Relaxed structures: Ag2HgGeS2Se2

In Ag2HgGeS2Se2, a fraction x of the S atoms was replaced by Te. Every composition used one cell of 16 atoms with 4 of these sites, and the atoms and the lattice relaxed.

Ag2HgGeS2Se2 (P1), relaxed in PBEsol (VASP):
16
Lattice="6.4533 -2.8603 0.017 3.9145 2.8599 5.2024 -2.54 -5.7235 5.1885" pbc="T T T"
Se 4.378 -1.589 0.819
Ag 2.468 0.101 1.49
S 0.505 -1.329 1.954
Ge 5.181 -2.972 2.611
S 3.409 -4.195 3.253
Ag 1.447 -2.762 3.709
Se -0.465 -4.45 4.384
Se 5.989 -1.588 4.399
Hg 3.916 -5.873 5.21
Hg 3.916 -0.151 5.209
Se 1.839 -1.591 6.006
Ag 6.382 -2.761 6.694
S 4.419 -4.191 7.157
Ge 2.641 -2.974 7.798
S 0.869 -4.196 8.44
Ag 5.361 -5.624 8.913

Ag2HgGeTeSSe2 (P1), relaxed in PBEsol (VASP):
16
Lattice="6.5987 -2.8878 -0.0258 4.0088 2.9786 5.2255 -2.7439 -6.0322 5.3594" pbc="T T T"
Se 4.706 -1.477 0.817
Ag 2.485 -0.202 1.368
S 0.509 -1.461 2.06
Ge 5.416 -2.953 2.559
Te 3.247 -4.257 3.191
Ag 1.081 -2.791 4.063
Se 6.121 -1.689 4.503
Se -0.554 -4.751 4.583
Hg 4.063 -0.081 5.134
Hg 3.986 -6.031 5.188
Se 2.039 -1.559 6.122
Ag 6.417 -3.172 6.648
S 4.44 -4.432 7.339
Ge 2.749 -3.036 7.864
Te 0.58 -4.34 8.496
Ag 5.013 -5.762 9.342

Ag2HgGeTe2Se2 (P1), relaxed in PBEsol (VASP):
16
Lattice="6.8267 -3.0661 -0.0938 4.0525 3.0666 5.3612 -2.7735 -6.1303 5.4529" pbc="T T T"
Se 4.843 -1.659 0.676
Te 0.668 -1.436 2.25
Ge 5.439 -2.93 2.631
Te 3.38 -4.499 3.11
Ag 8.08 -0.172 4.141
Ag 1.253 -3.237 4.234
Se 6.036 -1.664 4.589
Se -0.79 -4.729 4.682
Hg 4.061 -6.049 5.357
Hg 4.061 0.083 5.358
Se 2.069 -1.658 6.13
Ag 6.851 -3.239 6.493
Ag 0.024 -6.304 6.586
Te 4.72 -4.501 7.61
Ge 2.665 -2.929 8.084
Te 0.606 -4.498 8.564
